Relaxed structures: NiAu2Zn

In NiAu2Zn, every Au atom was replaced by Cu or Pd. Each began in the structure of NiAu2Zn, and the atoms and the lattice relaxed within its symmetry.

NiAu2Zn (Fm-3m), relaxed in PBEsol (our DFT code):
{"group": "Fm-3m", "cell": {"a": 6.126}, "sites": [["Au", "8c", 0.25, 0.25, 0.25], ["Ni", "4a", 0, 0, 0], ["Zn", "4b", 0, 0, 0.5]]}

NiAu2Zn (Fm-3m), relaxed in WC (GPAW):
{"group": "Fm-3m", "cell": {"a": 6.157}, "sites": [["Au", "8c", 0.25, 0.25, 0.25], ["Ni", "4a", 0, 0, 0], ["Zn", "4b", 0, 0, 0.5]]}

NiAu2Zn (Fm-3m), relaxed in mBEEF (VASP):
{"group": "Fm-3m", "cell": {"a": 6.129}, "sites": [["Au", "8c", 0.25, 0.25, 0.25], ["Ni", "4a", 0, 0, 0], ["Zn", "4b", 0, 0, 0.5]]}

NiAu2Zn (Fm-3m), relaxed in LAK (VASP):
{"group": "Fm-3m", "cell": {"a": 6.309}, "sites": [["Au", "8c", 0.25, 0.25, 0.25], ["Ni", "4a", 0, 0, 0], ["Zn", "4b", 0, 0, 0.5]]}

NiAu2Zn (Fm-3m), relaxed in HSE06 (our DFT code):
{"group": "Fm-3m", "cell": {"a": 6.18}, "sites": [["Au", "8c", 0.25, 0.25, 0.25], ["Ni", "4a", 0, 0, 0], ["Zn", "4b", 0, 0, 0.5]]}

NiAu2Zn (Fm-3m), relaxed in HISS (our DFT code):
{"group": "Fm-3m", "cell": {"a": 6.161}, "sites": [["Au", "8c", 0.25, 0.25, 0.25], ["Ni", "4a", 0, 0, 0], ["Zn", "4b", 0, 0, 0.5]]}

NiAu2Zn (Fm-3m), relaxed in optB88-vdW (SIESTA):
{"group": "Fm-3m", "cell": {"a": 6.236}, "sites": [["Au", "8c", 0.25, 0.25, 0.25], ["Ni", "4a", 0, 0, 0], ["Zn", "4b", 0, 0, 0.5]]}

NiCu2Zn (Fm-3m), relaxed in PBEsol (our DFT code):
{"group": "Fm-3m", "cell": {"a": 5.682}, "sites": [["Cu", "8c", 0.25, 0.25, 0.25], ["Ni", "4a", 0, 0, 0], ["Zn", "4b", 0, 0, 0.5]]}

NiCu2Zn (Fm-3m), relaxed in WC (GPAW):
{"group": "Fm-3m", "cell": {"a": 5.7}, "sites": [["Cu", "8c", 0.25, 0.25, 0.25], ["Ni", "4a", 0, 0, 0], ["Zn", "4b", 0, 0, 0.5]]}

NiCu2Zn (Fm-3m), relaxed in mBEEF (VASP):
{"group": "Fm-3m", "cell": {"a": 5.704}, "sites": [["Cu", "8c", 0.25, 0.25, 0.25], ["Ni", "4a", 0, 0, 0], ["Zn", "4b", 0, 0, 0.5]]}

NiCu2Zn (Fm-3m), relaxed in LAK (VASP):
{"group": "Fm-3m", "cell": {"a": 5.812}, "sites": [["Cu", "8c", 0.25, 0.25, 0.25], ["Ni", "4a", 0, 0, 0], ["Zn", "4b", 0, 0, 0.5]]}

NiCu2Zn (Fm-3m), relaxed in HSE06 (our DFT code):
{"group": "Fm-3m", "cell": {"a": 5.76}, "sites": [["Cu", "8c", 0.25, 0.25, 0.25], ["Ni", "4a", 0, 0, 0], ["Zn", "4b", 0, 0, 0.5]]}

NiCu2Zn (Fm-3m), relaxed in HISS (our DFT code):
{"group": "Fm-3m", "cell": {"a": 5.742}, "sites": [["Cu", "8c", 0.25, 0.25, 0.25], ["Ni", "4a", 0, 0, 0], ["Zn", "4b", 0, 0, 0.5]]}

NiCu2Zn (Fm-3m), relaxed in optB88-vdW (SIESTA):
{"group": "Fm-3m", "cell": {"a": 5.757}, "sites": [["Cu", "8c", 0.25, 0.25, 0.25], ["Ni", "4a", 0, 0, 0], ["Zn", "4b", 0, 0, 0.5]]}

NiPd2Zn (Fm-3m), spin-polarized, relaxed in WC (GPAW):
{"group": "Fm-3m", "cell": {"a": 5.962}, "sites": [["Ni", "4a", 0, 0, 0], ["Pd", "8c", 0.25, 0.25, 0.25], ["Zn", "4b", 0, 0, 0.5]]}

NiPd2Zn (Fm-3m), spin-polarized, relaxed in mBEEF (VASP):
{"group": "Fm-3m", "cell": {"a": 5.978}, "sites": [["Ni", "4a", 0, 0, 0], ["Pd", "8c", 0.25, 0.25, 0.25], ["Zn", "4b", 0, 0, 0.5]]}

NiPd2Zn (Fm-3m), spin-polarized, relaxed in LAK (VASP):
{"group": "Fm-3m", "cell": {"a": 6.133}, "sites": [["Ni", "4a", 0, 0, 0], ["Pd", "8c", 0.25, 0.25, 0.25], ["Zn", "4b", 0, 0, 0.5]]}

NiPd2Zn (Fm-3m), spin-polarized, relaxed in HSE06 (our DFT code):
{"group": "Fm-3m", "cell": {"a": 6.017}, "sites": [["Ni", "4a", 0, 0, 0], ["Pd", "8c", 0.25, 0.25, 0.25], ["Zn", "4b", 0, 0, 0.5]]}

NiPd2Zn (Fm-3m), spin-polarized, relaxed in HISS (our DFT code):
{"group": "Fm-3m", "cell": {"a": 6.003}, "sites": [["Ni", "4a", 0, 0, 0], ["Pd", "8c", 0.25, 0.25, 0.25], ["Zn", "4b", 0, 0, 0.5]]}

NiPd2Zn (Fm-3m), spin-polarized, relaxed in optB88-vdW (SIESTA):
{"group": "Fm-3m", "cell": {"a": 6.04}, "sites": [["Ni", "4a", 0, 0, 0], ["Pd", "8c", 0.25, 0.25, 0.25], ["Zn", "4b", 0, 0, 0.5]]}

NiPd2Zn (Fm-3m), held on the lattice of NiAu2Zn, spin-polarized, relaxed in r2SCAN (our DFT code):
{"group": "Fm-3m", "cell": {"a": 6.165}, "sites": [["Ni", "4a", 0, 0, 0], ["Pd", "8c", 0.25, 0.25, 0.25], ["Zn", "4b", 0, 0, 0.5]]}

NiPd2Zn (Fm-3m), held on the lattice of NiAu2Zn, spin-polarized, relaxed in PBEsol (our DFT code):
{"group": "Fm-3m", "cell": {"a": 6.126}, "sites": [["Ni", "4a", 0, 0, 0], ["Pd", "8c", 0.25, 0.25, 0.25], ["Zn", "4b", 0, 0, 0.5]]}

NiPd2Zn (Fm-3m), held on the lattice of NiAu2Zn, spin-polarized, relaxed in WC (GPAW):
{"group": "Fm-3m", "cell": {"a": 6.157}, "sites": [["Ni", "4a", 0, 0, 0], ["Pd", "8c", 0.25, 0.25, 0.25], ["Zn", "4b", 0, 0, 0.5]]}

NiPd2Zn (Fm-3m), held on the lattice of NiAu2Zn, spin-polarized, relaxed in mBEEF (VASP):
{"group": "Fm-3m", "cell": {"a": 6.129}, "sites": [["Ni", "4a", 0, 0, 0], ["Pd", "8c", 0.25, 0.25, 0.25], ["Zn", "4b", 0, 0, 0.5]]}

NiPd2Zn (Fm-3m), held on the lattice of NiAu2Zn, spin-polarized, relaxed in LAK (VASP):
{"group": "Fm-3m", "cell": {"a": 6.309}, "sites": [["Ni", "4a", 0, 0, 0], ["Pd", "8c", 0.25, 0.25, 0.25], ["Zn", "4b", 0, 0, 0.5]]}

NiPd2Zn (Fm-3m), held on the lattice of NiAu2Zn, spin-polarized, relaxed in HSE06 (our DFT code):
{"group": "Fm-3m", "cell": {"a": 6.18}, "sites": [["Ni", "4a", 0, 0, 0], ["Pd", "8c", 0.25, 0.25, 0.25], ["Zn", "4b", 0, 0, 0.5]]}

NiPd2Zn (Fm-3m), held on the lattice of NiAu2Zn, spin-polarized, relaxed in HISS (our DFT code):
{"group": "Fm-3m", "cell": {"a": 6.161}, "sites": [["Ni", "4a", 0, 0, 0], ["Pd", "8c", 0.25, 0.25, 0.25], ["Zn", "4b", 0, 0, 0.5]]}

NiPd2Zn (Fm-3m), held on the lattice of NiAu2Zn, spin-polarized, relaxed in optB88-vdW (SIESTA):
{"group": "Fm-3m", "cell": {"a": 6.236}, "sites": [["Ni", "4a", 0, 0, 0], ["Pd", "8c", 0.25, 0.25, 0.25], ["Zn", "4b", 0, 0, 0.5]]}
